Relaxed structures from a DFT study of interstitial C in GeSe (Pnma)

They can include metastable forms and reference structures, such as a clean host or a free molecule. Learned potentials proposed many of the starting structures, and made any amorphous part.

A periodic cell (CGe24Se24, charge +2), relaxed in r2SCAN+rVV10:
49
Lattice="0 -3.7969 -9.0978 0 -11.3908 0 -10.9665 0 -4.5489" pbc="T T T"
Se -9.366 -12.309 -11.48
Se -9.381 -8.517 -11.454
Se -9.276 -4.702 -11.466
Ge -6.944 -8.485 -10.859
Ge -6.941 -12.254 -10.843
Ge -6.795 -4.683 -10.832
Ge -1.373 -8.575 -9.601
Se -3.732 -12.434 -9.159
Se -7.52 -10.394 -9.182
Se -3.894 -8.571 -9.152
Se -7.174 -6.61 -9.176
Ge -1.38 -4.97 -9.186
Se -7.18 -2.782 -9.173
Se -3.909 -4.708 -9.064
Ge -9.663 -6.575 -8.662
Ge -9.637 -2.863 -8.607
Ge -9.694 -10.502 -8.092
Ge -4.172 -10.509 -7.543
Ge -4.187 -6.662 -7.428
Ge -4.107 -2.82 -7.35
Se -1.653 -10.419 -6.967
Se -1.633 -6.566 -6.995
Se -9.269 -4.722 -6.934
Se -9.382 -8.474 -6.836
Se -9.299 -12.426 -6.727
Se -1.555 -2.747 -6.679
Ge -6.801 -8.492 -6.283
Ge -6.783 -4.679 -6.293
Ge -6.758 -12.267 -6.231
Ge -1.505 -12.047 -5.186
Ge -1.259 -4.792 -5.172
Ge -1.201 -8.771 -5.046
Se -7.098 -10.356 -4.551
Se -7.164 -6.597 -4.639
Se -7.112 -2.812 -4.568
Se -3.779 -12.372 -4.478
Se -3.674 -8.64 -4.545
Se -3.709 -4.794 -4.486
Ge -9.642 -6.609 -4.06
C -0.709 -10.577 -3.956
Ge -9.612 -10.422 -4.047
Ge -9.604 -2.816 -4.034
Ge -4.202 -10.46 -2.884
Ge -4.075 -6.728 -2.85
Ge -4.017 -2.956 -2.752
Se -1.593 -6.652 -2.26
Se -1.625 -10.625 -2.241
Se -1.574 -2.826 -2.084
Ge -1.211 -8.496 -0.618

A periodic cell (CGe24Se24, charge +4), relaxed in r2SCAN+rVV10:
49
Lattice="0 -3.7969 -9.0978 0 -11.3908 0 -10.9665 0 -4.5489" pbc="T T T"
Ge -9.764 -14.193 -13.008
Ge -9.68 -6.576 -13.02
Se -9.411 -12.276 -11.393
Se -9.447 -8.5 -11.4
Se -9.344 -4.704 -11.364
Ge -6.943 -12.254 -10.879
Ge -6.959 -8.444 -10.899
Ge -6.821 -4.668 -10.851
Se -7.478 -10.35 -9.259
Se -3.744 -8.534 -9.253
Se -3.588 -12.526 -9.204
Se -7.079 -6.583 -9.17
Se -7.097 -2.767 -9.168
Se -3.249 -4.82 -8.81
Ge -9.557 -6.526 -8.718
Ge -9.545 -2.919 -8.717
Ge -9.71 -10.405 -8.245
Ge -4.325 -10.538 -7.782
Ge -4.096 -6.745 -7.412
Ge -3.92 -2.865 -7.329
Se -1.861 -10.412 -7.049
Se -9.349 -12.376 -6.904
Se -9.419 -8.436 -6.894
Se -9.258 -4.718 -6.948
Se -1.594 -6.775 -6.545
Se -1.446 -2.721 -6.441
Ge -6.807 -4.667 -6.278
Ge -6.839 -12.226 -6.179
Ge -6.879 -8.498 -6.247
Ge -1.645 -11.985 -5.239
Ge -1.649 -8.853 -5.188
Ge -1.35 -4.815 -4.77
Se -7.233 -6.582 -4.63
Se -7.232 -2.775 -4.579
Se -7.275 -10.344 -4.538
Se -3.854 -12.353 -4.42
Se -3.925 -8.703 -4.355
Se -3.853 -4.791 -4.42
C -0.756 -10.473 -4.068
Ge -9.682 -6.604 -4.016
Ge -4.25 -10.582 -2.686
Ge -4.158 -6.689 -2.716
Ge -4.034 -2.943 -2.663
Se -1.617 -6.702 -2.365
Se -1.507 -2.893 -2.364
Se -1.602 -10.534 -2.321
Ge -1.051 -8.464 -0.66
Ge -1.199 -4.793 -0.678
Ge -0.74 -1.163 -0.668

A periodic cell (CGe24Se24), relaxed in r2SCAN+rVV10:
49
Lattice="0 -3.7969 -9.0978 0 -11.3908 0 -10.9665 0 -4.5489" pbc="T T T"
Se -9.4 -12.27 -11.546
Se -9.383 -8.471 -11.504
Se -9.361 -4.68 -11.527
Ge -6.895 -4.638 -10.858
Ge -7 -12.225 -10.845
Ge -6.965 -8.428 -10.84
Ge -1.3 -12.303 -9.568
Ge -1.388 -8.628 -9.596
Se -4.021 -4.837 -9.252
Se -3.805 -12.41 -9.154
Se -7.576 -10.35 -9.17
Se -7.269 -6.55 -9.182
Ge -1.464 -4.969 -9.168
Se -7.298 -2.741 -9.2
Se -3.9 -8.689 -9.13
Ge -9.76 -6.539 -8.554
Ge -9.794 -2.843 -8.565
Ge -9.706 -10.366 -7.98
Ge -4.22 -6.727 -7.533
Ge -4.174 -2.963 -7.49
Ge -4.054 -10.565 -7.376
Se -1.706 -6.683 -7.105
Se -1.751 -2.942 -6.994
Se -1.593 -10.479 -6.865
Se -9.255 -4.695 -6.859
Se -9.277 -12.377 -6.733
Se -9.249 -8.377 -6.725
Ge -6.727 -4.657 -6.282
Ge -6.707 -12.255 -6.236
Ge -6.673 -8.455 -6.226
Ge -1.326 -4.814 -5.413
Ge -1.164 -8.709 -4.981
Ge -1.065 -12.114 -4.929
Se -7.061 -6.558 -4.58
Se -3.703 -4.855 -4.572
Se -7.075 -2.781 -4.563
Se -3.564 -12.387 -4.467
Se -7.062 -10.357 -4.541
Se -3.645 -8.67 -4.501
Ge -9.608 -10.382 -4.109
Ge -9.597 -6.546 -4.131
Ge -9.603 -2.792 -4.114
C -0.693 -10.377 -3.803
Ge -4.133 -10.545 -2.869
Ge -4.048 -6.744 -2.868
Ge -3.982 -2.961 -2.849
Se -1.593 -6.717 -2.244
Se -1.631 -10.521 -2.109
Se -1.596 -2.917 -2.108

A periodic cell (CGe24Se24, atomic moments summing to 1.3 μB), relaxed in r2SCAN+rVV10:
49
Lattice="0 -3.7969 -9.0978 0 -11.3908 0 -10.9665 0 -4.5489" pbc="T T T"
Se -9.234 -12.287 -11.457
Se -9.244 -4.719 -11.472
Se -9.237 -8.522 -11.434
Ge -6.749 -12.253 -10.824
Ge -6.756 -8.492 -10.805
Ge -6.78 -4.676 -10.782
Ge -1.302 -12.298 -9.61
Ge -1.321 -8.585 -9.629
Se -7.132 -10.39 -9.178
Se -3.795 -12.418 -9.128
Se -3.826 -8.62 -9.128
Se -7.156 -6.6 -9.124
Ge -1.405 -4.949 -9.131
Se -3.947 -4.811 -9.114
Se -7.182 -2.764 -9.145
Ge -9.666 -6.596 -8.637
Ge -9.69 -2.808 -8.634
Ge -9.764 -10.393 -8.326
Ge -4.183 -10.523 -7.465
Ge -4.154 -6.731 -7.439
Ge -4.131 -2.924 -7.383
Se -1.615 -6.647 -7.024
Se -9.31 -4.699 -6.955
Se -1.661 -10.46 -6.865
Se -1.664 -2.881 -6.89
Se -9.379 -12.331 -6.844
Se -9.366 -8.455 -6.838
Ge -6.857 -12.263 -6.353
Ge -6.814 -4.662 -6.355
Ge -6.834 -8.474 -6.342
Ge -1.267 -4.778 -5.31
Ge -1.35 -12.053 -4.961
Ge -1.337 -8.773 -4.959
Se -7.125 -6.575 -4.662
Se -7.131 -2.777 -4.664
Se -7.133 -10.38 -4.644
Se -3.762 -12.365 -4.468
Se -3.793 -8.641 -4.488
Se -3.699 -4.814 -4.548
Ge -9.592 -10.391 -4.028
Ge -9.582 -6.603 -4.026
Ge -9.58 -2.853 -4.019
C -0.876 -10.415 -3.763
Ge -4.327 -10.5 -2.853
Ge -4.092 -6.687 -2.854
Ge -4.019 -2.953 -2.809
Se -1.621 -6.696 -2.255
Se -1.788 -10.54 -2.092
Se -1.591 -2.836 -2.1

A periodic cell (CGe24Se24, charge -2), relaxed in r2SCAN+rVV10:
49
Lattice="0 -3.7969 -9.0978 0 -11.3908 0 -10.9665 0 -4.5489" pbc="T T T"
Se -9.472 -4.795 -11.56
Se -9.61 -12.25 -11.535
Se -9.341 -8.493 -11.49
Ge -7.188 -12.6 -10.923
Ge -6.879 -8.508 -10.862
Ge -7.099 -4.395 -10.818
C -7.78 -2.813 -9.662
Ge -1.38 -8.563 -9.609
Se -7.206 -10.468 -9.25
Se -7.168 -6.548 -9.215
Se -3.628 -12.371 -8.998
Se -3.847 -8.574 -8.996
Se -3.651 -4.812 -8.977
Ge -9.617 -2.861 -8.882
Ge -9.554 -6.659 -8.562
Ge -9.581 -10.375 -8.545
Se -6.443 -2.798 -8.276
Ge -4.134 -10.503 -7.318
Ge -4.133 -6.683 -7.293
Ge -3.869 -2.886 -7.296
Se -9.282 -12.383 -7.043
Se -9.265 -4.671 -7.039
Se -9.225 -8.501 -6.807
Se -1.66 -10.41 -6.699
Se -1.663 -6.71 -6.669
Se -1.457 -2.875 -6.694
Ge -6.845 -12.336 -6.452
Ge -6.801 -4.684 -6.46
Ge -6.779 -8.512 -6.027
Ge -1.226 -12.328 -5.029
Ge -1.365 -8.565 -4.97
Ge -1.262 -4.781 -4.985
Se -7.123 -2.823 -4.677
Se -3.773 -12.368 -4.49
Se -3.805 -4.768 -4.496
Se -7.252 -10.399 -4.429
Se -3.865 -8.596 -4.437
Se -7.102 -6.644 -4.388
Ge -9.577 -2.871 -4.164
Ge -9.728 -10.41 -4.112
Ge -9.575 -6.578 -4.118
Ge -4.159 -10.523 -2.752
Ge -4.256 -6.66 -2.807
Ge -4.225 -2.875 -2.844
Se -1.644 -10.465 -2.195
Se -1.725 -6.636 -2.225
Se -1.721 -2.892 -2.21
Ge -1.214 -8.509 -0.573
Ge -1.226 -1.016 -0.563

A periodic cell (CGe24Se24, charge -1, atomic moments summing to 0.6 μB), relaxed in r2SCAN+rVV10:
49
Lattice="0 -3.7969 -9.0978 0 -11.3908 0 -10.9665 0 -4.5489" pbc="T T T"
Se -9.59 -12.261 -11.489
Se -9.354 -8.503 -11.48
Se -9.457 -4.776 -11.53
Ge -7.157 -12.559 -10.941
Ge -6.878 -8.511 -10.893
Ge -7.067 -4.45 -10.824
C -7.655 -2.808 -9.69
Ge -1.365 -8.569 -9.617
Se -7.199 -10.478 -9.274
Se -7.151 -6.548 -9.218
Se -3.633 -12.364 -9.025
Se -3.833 -8.586 -9.007
Se -3.701 -4.802 -9.01
Ge -9.49 -2.866 -8.839
Ge -9.589 -10.37 -8.582
Ge -9.557 -6.66 -8.588
Se -6.451 -2.751 -8.213
Ge -4.15 -10.51 -7.341
Ge -4.147 -6.692 -7.318
Ge -3.878 -2.878 -7.346
Se -9.299 -12.369 -7.049
Se -9.256 -4.684 -7.033
Se -9.215 -8.507 -6.846
Se -1.68 -10.44 -6.689
Se -1.673 -6.698 -6.691
Se -1.478 -2.871 -6.697
Ge -6.889 -12.278 -6.358
Ge -6.789 -4.711 -6.397
Ge -6.776 -8.501 -6.045
Ge -1.285 -12.327 -5.008
Ge -1.365 -8.569 -4.991
Ge -1.288 -4.799 -5.005
Se -7.159 -2.812 -4.663
Se -3.793 -12.385 -4.472
Se -3.855 -8.595 -4.452
Se -3.798 -4.777 -4.504
Se -7.275 -10.384 -4.436
Se -7.146 -6.642 -4.394
Ge -9.77 -10.397 -4.072
Ge -9.626 -6.6 -4.091
Ge -9.614 -2.867 -4.135
Ge -4.148 -10.511 -2.756
Ge -4.217 -6.669 -2.808
Ge -4.188 -2.901 -2.82
Se -1.638 -10.468 -2.207
Se -1.698 -6.64 -2.236
Se -1.692 -2.886 -2.203
Ge -1.212 -8.517 -0.582
Ge -1.263 -0.998 -0.552

A periodic cell (CGe24Se24, charge +1, atomic moments summing to 0.7 μB), relaxed in r2SCAN+rVV10:
49
Lattice="0 -3.7969 -9.0978 0 -11.3908 0 -10.9665 0 -4.5489" pbc="T T T"
Se -9.384 -12.276 -11.517
Se -9.381 -8.475 -11.474
Se -9.328 -4.683 -11.507
Ge -6.977 -12.222 -10.836
Ge -6.954 -8.437 -10.842
Ge -6.863 -4.651 -10.846
Ge -1.396 -8.613 -9.597
Se -3.78 -12.431 -9.153
Se -7.55 -10.351 -9.166
Se -7.238 -6.563 -9.173
Ge -1.445 -4.988 -9.152
Se -3.987 -4.803 -9.167
Se -7.249 -2.749 -9.188
Se -3.909 -8.659 -9.133
Ge -9.731 -6.546 -8.594
Ge -9.722 -2.825 -8.581
Ge -9.687 -10.394 -8.01
Ge -4.22 -6.721 -7.486
Ge -4.098 -10.559 -7.434
Ge -4.129 -2.922 -7.421
Se -1.676 -6.664 -7.057
Se -1.604 -10.483 -6.899
Se -9.274 -4.684 -6.905
Se -1.659 -2.906 -6.914
Se -9.284 -12.381 -6.726
Se -9.302 -8.391 -6.75
Ge -6.753 -4.652 -6.29
Ge -6.72 -12.247 -6.23
Ge -6.726 -8.453 -6.242
Ge -1.287 -4.808 -5.335
Ge -1.206 -12.12 -5.034
Ge -1.211 -8.759 -5.031
Se -7.107 -6.554 -4.6
Se -3.7 -4.839 -4.553
Se -7.086 -2.784 -4.565
Se -3.634 -12.391 -4.493
Se -7.069 -10.346 -4.539
Se -3.674 -8.675 -4.53
Ge -9.603 -10.388 -4.087
Ge -9.62 -6.556 -4.089
Ge -9.597 -2.795 -4.084
C -0.684 -10.433 -3.857
Ge -4.161 -10.536 -2.884
Ge -4.061 -6.74 -2.875
Ge -3.999 -2.963 -2.83
Se -1.599 -6.699 -2.255
Se -1.625 -10.564 -2.166
Se -1.598 -2.881 -2.086
Ge -1.278 -8.507 -0.531

A periodic cell (CGe24Se24, charge +3, atomic moments summing to 0.6 μB), relaxed in r2SCAN+rVV10:
49
Lattice="0 -3.7969 -9.0978 0 -11.3908 0 -10.9665 0 -4.5489" pbc="T T T"
Ge -9.69 -6.58 -13.055
Ge -9.697 -14.197 -13.046
Se -9.39 -12.282 -11.409
Se -9.424 -8.501 -11.401
Se -9.319 -4.696 -11.389
Ge -6.933 -12.244 -10.841
Ge -6.954 -8.453 -10.849
Ge -6.815 -4.667 -10.835
Se -3.646 -12.483 -9.187
Se -7.488 -10.371 -9.197
Se -3.777 -8.57 -9.201
Se -7.129 -6.578 -9.156
Se -7.121 -2.761 -9.156
Se -3.62 -4.786 -9.024
Ge -9.612 -6.537 -8.672
Ge -9.583 -2.871 -8.649
Ge -9.685 -10.449 -8.132
Ge -4.227 -10.532 -7.656
Ge -4.108 -6.723 -7.439
Ge -4.022 -2.877 -7.383
Se -1.733 -10.438 -6.977
Se -9.271 -4.709 -6.928
Se -9.332 -12.399 -6.78
Se -9.396 -8.438 -6.837
Se -1.603 -6.685 -6.736
Se -1.522 -2.807 -6.619
Ge -6.795 -4.653 -6.265
Ge -6.808 -12.243 -6.181
Ge -6.838 -8.486 -6.24
Ge -1.498 -12.08 -5.197
Ge -1.419 -8.808 -5.131
Ge -1.318 -4.813 -4.986
Se -7.201 -6.573 -4.618
Se -7.196 -2.784 -4.556
Se -3.789 -12.381 -4.484
Se -7.188 -10.339 -4.523
Se -3.796 -8.677 -4.467
Se -3.801 -4.814 -4.469
C -0.694 -10.52 -4.005
Ge -9.663 -6.595 -4.008
Ge -4.256 -10.542 -2.835
Ge -4.12 -6.718 -2.787
Ge -4.084 -2.958 -2.758
Se -1.621 -10.542 -2.303
Se -1.6 -6.673 -2.314
Se -1.578 -2.863 -2.288
Ge -1.112 -8.453 -0.62
Ge -1.245 -4.772 -0.619
Ge -1.099 -1.142 -0.499

A periodic cell (CGe24Se24), relaxed in r2SCAN+rVV10:
49
Lattice="0 -3.7969 -9.0978 0 -11.3908 0 -10.9665 0 -4.5489" pbc="T T T"
Ge -9.637 -14.188 -13.019
Ge -9.736 -10.444 -12.948
Se -9.421 -8.463 -11.354
Se -9.315 -4.722 -11.36
Ge -6.963 -12.112 -11.251
Se -9.536 -12.327 -11.243
Ge -6.816 -4.79 -10.853
Ge -6.914 -8.471 -10.842
Ge -1.307 -8.632 -9.635
Se -3.721 -12.386 -9.23
Se -7.135 -10.385 -9.223
Se -3.764 -4.971 -9.222
Se -7.154 -2.784 -9.229
Se -3.799 -8.682 -9.072
Se -7.135 -6.6 -9.1
Ge -9.524 -10.436 -8.54
Ge -9.58 -6.602 -8.503
Ge -9.672 -2.835 -8.476
Ge -4.212 -2.984 -7.959
C -6.17 -2.937 -7.565
Ge -4.251 -10.585 -7.407
Ge -4.256 -6.812 -7.384
Se -9.085 -12.36 -6.894
Se -9.16 -4.685 -6.855
Se -9.27 -8.498 -6.814
Se -1.767 -10.556 -6.714
Se -1.761 -6.769 -6.741
Se -2.072 -2.972 -6.741
Ge -6.57 -12.589 -6.429
Ge -6.66 -4.596 -6.366
Ge -6.851 -8.461 -5.935
Ge -1.522 -12.456 -5.063
Ge -1.506 -4.89 -5.06
Ge -1.382 -8.653 -5.048
Se -3.853 -8.693 -4.468
Se -3.931 -4.897 -4.493
Se -7.115 -2.838 -4.494
Se -3.939 -12.478 -4.44
Se -7.223 -10.348 -4.361
Se -7.222 -6.618 -4.234
Ge -9.584 -2.805 -4.015
Ge -4.154 -10.582 -2.765
Ge -4.192 -6.811 -2.79
Ge -4.198 -3.029 -2.781
Se -1.586 -10.582 -2.296
Se -1.65 -6.704 -2.277
Se -1.626 -2.961 -2.238
Ge -1.103 -8.647 -0.662
Ge -1.195 -1.054 -0.601

A periodic cell (CGe24Se24, atomic moments summing to 1.3 μB), relaxed in r2SCAN+rVV10:
49
Lattice="0 -3.7969 -9.0978 0 -11.3908 0 -10.9665 0 -4.5489" pbc="T T T"
Ge -9.646 -10.441 -13.085
Ge -9.623 -6.62 -13.08
Se -9.442 -12.32 -11.384
Se -9.371 -8.516 -11.4
Se -9.284 -4.726 -11.388
Ge -6.894 -12.122 -11.316
Ge -6.874 -8.487 -10.813
Ge -6.803 -4.804 -10.809
Ge -1.37 -12.467 -9.595
Ge -1.409 -4.834 -9.555
Ge -1.402 -8.64 -9.534
Se -7.135 -10.448 -9.258
Se -7.294 -2.761 -9.265
Se -3.885 -12.429 -9.099
Se -7.179 -6.615 -9.078
Se -3.924 -4.895 -9.077
Se -3.876 -8.659 -8.993
Ge -9.553 -10.412 -8.552
Ge -9.643 -6.668 -8.492
Ge -9.831 -2.858 -8.517
Ge -4.29 -2.953 -7.585
C -6.38 -2.885 -7.598
Ge -4.194 -10.579 -7.314
Ge -4.21 -6.782 -7.292
Se -9.277 -12.375 -6.906
Se -9.317 -4.689 -6.866
Se -1.673 -10.55 -6.798
Se -9.219 -8.533 -6.807
Se -1.676 -6.737 -6.784
Se -1.605 -2.947 -6.764
Ge -6.842 -12.621 -6.417
Ge -6.847 -4.525 -6.4
Ge -6.762 -8.504 -6.027
Ge -1.269 -12.45 -5.118
Ge -1.257 -8.636 -5.134
Ge -1.279 -4.824 -5.121
Se -3.752 -12.492 -4.552
Se -3.731 -8.678 -4.516
Se -3.755 -4.862 -4.541
Se -7.122 -2.838 -4.5
Se -7.125 -10.407 -4.442
Se -7.102 -6.633 -4.319
Ge -9.606 -10.425 -4.007
Ge -4.13 -10.609 -2.871
Ge -4.121 -6.769 -2.875
Ge -4.16 -2.991 -2.88
Se -1.664 -10.573 -2.184
Se -1.679 -6.741 -2.147
Se -1.711 -2.945 -2.13

A periodic cell (CGe24Se24, charge -1, atomic moments summing to 0.6 μB), relaxed in r2SCAN+rVV10:
49
Lattice="0 -3.7969 -9.0978 0 -11.3908 0 -10.9665 0 -4.5489" pbc="T T T"
Ge -9.745 -6.604 -12.929
Se -9.295 -12.329 -11.405
Se -9.335 -8.505 -11.358
Se -9.417 -4.729 -11.226
Ge -6.87 -8.446 -10.886
Ge -6.888 -4.646 -10.835
Ge -6.593 -12.274 -10.651
Ge -1.319 -8.582 -9.576
Ge -1.331 -4.746 -9.602
Se -7.066 -6.559 -9.155
Se -4.142 -12.337 -9.12
Se -7.169 -10.327 -9.109
Se -3.851 -8.585 -9.106
Ge -9.607 -6.465 -9.12
Se -3.856 -4.742 -9.15
Se -7.205 -2.812 -9.093
Ge -9.658 -10.468 -8.672
Ge -9.707 -2.805 -8.609
Ge -4.237 -6.657 -7.481
Ge -4.373 -2.846 -7.482
Ge -4.381 -10.487 -7.439
Se -9.095 -8.447 -7.091
Se -9.409 -4.763 -7.038
Se -9.346 -12.267 -6.911
Se -1.87 -10.465 -6.79
Se -1.791 -6.645 -6.758
Se -1.864 -2.837 -6.805
Ge -6.884 -12.305 -6.295
Ge -6.571 -8.494 -6.304
Ge -6.97 -4.64 -6.342
C -10.047 -8.547 -5.46
Ge -1.433 -12.35 -5.144
Ge -1.441 -8.582 -5.115
Ge -1.457 -4.685 -5.134
Se -7.138 -10.346 -4.675
Se -7.161 -6.617 -4.679
Se -7.303 -2.775 -4.594
Se -3.865 -12.378 -4.435
Se -3.856 -8.567 -4.438
Se -3.861 -4.804 -4.408
Ge -9.598 -10.161 -4.234
Ge -9.565 -6.983 -4.211
Ge -4.069 -10.487 -2.729
Ge -4.073 -6.708 -2.703
Ge -4.162 -2.902 -2.744
Se -1.568 -10.495 -2.283
Se -1.585 -6.645 -2.228
Se -1.671 -2.875 -2.164
Ge -1.132 -8.588 -0.627

A periodic cell (CGe24Se24, charge -1, atomic moments summing to 0.6 μB), relaxed in r2SCAN+rVV10:
49
Lattice="0 -3.7969 -9.0978 0 -11.3908 0 -10.9665 0 -4.5489" pbc="T T T"
Ge -9.637 -14.193 -13.053
Ge -9.643 -10.439 -13.053
Se -9.389 -8.484 -11.417
Se -9.318 -4.758 -11.405
Se -9.473 -12.3 -11.321
Ge -6.914 -12.159 -11.299
Ge -6.842 -4.802 -10.86
Ge -6.905 -8.484 -10.82
Ge -1.376 -12.452 -9.566
Ge -1.397 -8.647 -9.52
Ge -1.396 -4.84 -9.548
Se -7.338 -2.802 -9.305
Se -7.165 -10.413 -9.237
Se -3.902 -12.423 -9.108
Se -7.197 -6.607 -9.098
Se -3.919 -4.911 -9.122
Se -3.881 -8.676 -9.007
Ge -9.553 -10.404 -8.528
Ge -9.641 -6.665 -8.473
Ge -9.845 -2.848 -8.482
Ge -4.35 -2.976 -7.641
C -6.415 -2.918 -7.649
Ge -4.222 -10.584 -7.3
Ge -4.242 -6.786 -7.319
Se -9.203 -12.366 -6.912
Se -9.288 -4.701 -6.865
Se -1.672 -10.556 -6.798
Se -9.223 -8.523 -6.772
Se -1.694 -6.736 -6.802
Se -1.611 -2.943 -6.766
Ge -6.711 -12.603 -6.511
Ge -6.79 -4.57 -6.453
Ge -6.787 -8.503 -5.952
Ge -1.234 -8.633 -5.153
Ge -1.241 -12.45 -5.119
Ge -1.268 -4.824 -5.138
Se -3.748 -4.862 -4.551
Se -3.73 -12.491 -4.529
Se -3.713 -8.68 -4.51
Se -7.101 -2.841 -4.526
Se -7.175 -10.354 -4.331
Se -7.118 -6.63 -4.26
Ge -9.567 -2.815 -4.067
Ge -4.101 -10.606 -2.856
Ge -4.114 -6.766 -2.878
Ge -4.152 -2.999 -2.876
Se -1.64 -10.557 -2.166
Se -1.666 -6.742 -2.143
Se -1.687 -2.954 -2.121

A periodic cell (CGe48Se48, charge +2), relaxed in r2SCAN+rVV10:
97
Lattice="-10.9665 0 9.0978 10.9665 0 9.0978 0 11.3908 9.0978" pbc="T T T"
Se -1.627 0.946 2.248
Ge -1.402 2.851 3.958
Se 3.87 0.94 4.5
Ge 1.367 0.934 5.016
Ge 1.329 4.756 5.058
Ge -4.23 1.004 6.157
Se -1.641 4.841 6.601
Se -1.646 1.025 6.667
Se 1.563 2.843 6.734
Se 1.633 6.605 6.819
Ge 4.011 2.826 7.364
Ge -1.354 6.616 8.353
Ge -1.202 2.645 8.599
Se 3.483 0.903 9.023
Se -3.847 6.636 9.037
Se -7.089 0.948 9.051
Se -3.741 2.85 9.109
Se 7.064 2.846 9.118
Se 3.814 4.707 9.071
Ge -9.604 0.954 9.627
Ge 1.292 4.768 9.556
Ge 1.347 8.544 9.608
C -0.74 0.767 9.667
Ge 1.254 0.812 10.099
Ge -4.141 8.526 10.74
Ge 6.849 0.939 10.809
Ge -4.328 1.049 10.752
Ge 6.826 4.739 10.83
Ge -4.113 4.776 10.771
Se -9.341 2.847 11.329
Se 1.582 6.624 11.302
Se -1.639 8.557 11.323
Se 1.606 10.444 11.32
Se -1.688 0.864 11.389
Se 1.517 2.838 11.389
Se -1.603 4.828 11.375
Ge -6.854 2.849 11.908
Ge 4.131 2.812 11.937
Ge -6.814 6.632 11.931
Ge 4.083 6.629 11.873
Ge 4.097 10.426 11.893
Ge -1.358 10.436 13.02
Ge -1.252 3.026 13.092
Ge -1.314 6.73 13.064
Se -3.77 2.886 13.606
Se 7.044 2.879 13.566
Se -7.106 4.726 13.623
Se 3.797 4.731 13.581
Se 7.033 6.724 13.551
Se 3.812 8.53 13.584
Se -3.874 10.433 13.648
Se 3.875 0.937 13.664
Se -3.808 6.724 13.725
Se -7.103 8.51 13.665
Ge 1.353 0.933 14.238
Ge 1.311 4.733 14.237
Ge 1.303 8.521 14.157
Ge -4.093 1.001 15.323
Ge -4.097 4.776 15.344
Ge 6.855 4.81 15.286
Ge 6.8 8.599 15.282
Ge -4.096 8.607 15.428
Se 1.56 10.426 15.843
Se -1.614 0.988 15.932
Se 1.625 2.842 15.919
Se 1.615 6.648 15.887
Se 9.308 8.603 15.864
Se -1.61 4.794 15.973
Se -1.535 8.679 16.135
Ge 4.143 2.858 16.446
Ge 4.142 6.629 16.433
Ge -6.863 10.421 16.445
Ge 4.021 10.423 16.425
Ge -6.823 6.616 16.479
Ge -1.612 10.778 17.537
Ge 9.564 10.457 17.614
Ge -1.388 2.861 17.66
Ge -1.353 6.65 17.751
Se 3.851 8.533 18.132
Se 3.89 4.743 18.154
Se -3.861 6.656 18.238
Se -7.1 8.531 18.159
Se -3.912 10.526 18.227
Se 7.055 10.463 18.169
Ge 1.384 4.735 18.719
Ge 1.371 8.464 18.707
Ge -4.088 8.527 19.981
Se 1.65 6.631 20.424
Se -1.636 4.748 20.488
Se -1.599 8.541 20.454
Se 1.63 10.294 20.587
Ge 4.226 10.414 21.103
Ge -1.286 10.282 22.243
Ge -1.405 6.587 22.267
Se -3.808 10.507 22.7
Ge 1.345 8.508 23.343
Se 1.602 10.426 25.026

A periodic cell (CGe48Se48), relaxed in r2SCAN+rVV10:
97
Lattice="-10.9665 0 9.0978 10.9665 0 9.0978 0 11.3908 9.0978" pbc="T T T"
Se -1.602 0.969 2.31
Ge -1.332 2.881 3.991
Se 3.842 1.084 4.819
Ge 1.375 1.027 5.165
Ge 1.313 4.795 5.153
Ge -4.174 0.984 6.217
Se -1.66 0.993 6.827
Se 1.653 6.703 6.83
Se 1.527 2.944 6.896
Se -1.671 4.772 6.873
Ge 4.062 2.808 7.259
Ge -1.384 2.865 8.577
Ge -1.373 6.65 8.584
Se -7.078 0.966 9.081
Se 3.846 0.987 9.056
Se 3.881 4.767 9.081
Se 7.085 2.842 9.157
Se -3.89 2.867 9.156
Se -3.864 6.659 9.178
Ge -9.544 0.902 9.684
Ge 1.371 1.022 9.659
Ge 1.415 4.815 9.694
Ge 1.144 8.557 9.837
Ge -4.209 0.995 10.865
Ge 6.841 0.958 10.878
Ge 6.766 4.72 10.858
Ge -4.124 4.755 10.873
Ge -4.107 8.554 10.871
Se -1.675 0.925 11.397
Se -9.328 2.821 11.38
Se 1.641 2.896 11.389
Se -1.604 4.74 11.416
Se 1.762 6.706 11.409
Se -1.584 8.555 11.44
Se 1.763 10.409 11.408
Ge 4.318 6.853 11.817
Ge 4.318 10.254 11.816
Ge -6.905 6.655 11.891
Ge -6.847 2.792 12.105
Ge 4.122 2.935 12.114
Ge -1.335 2.823 13.092
Ge -1.336 6.625 13.135
Ge -1.341 10.482 13.136
Se -7.15 4.814 13.647
Se -3.86 6.64 13.64
Se -7.118 8.56 13.586
Se -3.866 10.462 13.64
Se 3.81 0.91 13.656
Se -3.86 2.824 13.655
Se 7.105 2.898 13.654
Se 7.043 6.648 13.735
Se 3.935 8.556 13.767
Se 3.83 4.638 13.928
Ge 1.436 8.56 14.184
Ge 1.308 0.924 14.259
Ge 1.363 4.696 14.267
Ge -4.169 4.73 15.322
Ge -4.145 8.55 15.319
Ge -4.187 0.973 15.412
Ge 6.778 4.743 15.414
Ge 6.804 8.551 15.45
Se -1.656 4.723 15.925
Se 1.566 6.654 15.938
Se -1.624 8.556 15.872
Se 1.569 10.466 15.939
Se -1.668 0.942 15.975
Se 1.523 2.781 16
Se 9.326 8.549 15.987
Ge 4.056 2.925 16.346
Ge -6.789 6.531 16.428
Ge -6.781 10.592 16.433
Ge 4.071 6.65 16.463
Ge 4.074 10.474 16.464
Ge -1.287 6.652 17.554
Ge -1.292 10.459 17.554
Ge -1.375 2.853 17.673
Ge 9.593 10.45 17.681
Se 3.847 4.742 18.15
Se -3.878 6.561 18.054
Se -7.208 8.556 18.095
Se -3.885 10.547 18.054
Se 3.853 8.561 18.18
Se 7.101 10.45 18.274
Ge 1.374 8.565 18.705
Ge 1.374 4.708 18.756
Ge -4.257 8.553 19.339
C -6.21 8.551 19.761
Se 1.563 6.662 20.424
Se 1.567 10.464 20.43
Se -1.671 4.787 20.499
Se -2.048 8.556 20.492
Ge 4.066 10.463 20.992
Ge -1.481 6.676 22.184
Ge -1.486 10.434 22.186
Se -3.927 10.454 22.835
Ge 1.364 8.56 23.293
Se 1.66 10.408 25.029
